Relaxed structures: ZrReS3Te

In ZrReS3Te, every Re atom was replaced by Nb, Ta or W. Each began in the structure of ZrReS3Te, and the atoms and the lattice relaxed within its symmetry.

ZrNbS3Te (P3m1), held on the lattice of ZrReS3Te, relaxed in PBE+D3(BJ) (VASP):
{"group": "P3m1", "cell": {"a": 3.398, "c": 12.49}, "sites": [["Nb", "1b", "1/3", "2/3", 0.2615], ["S", "1a", 0, 0, 0.1381], ["S", "1a", 0, 0, 0.3826], ["S", "1b", "1/3", "2/3", 0.5984], ["Te", "1b", "1/3", "2/3", 0.8989], ["Zr", "1a", 0, 0, 0.7205]]}
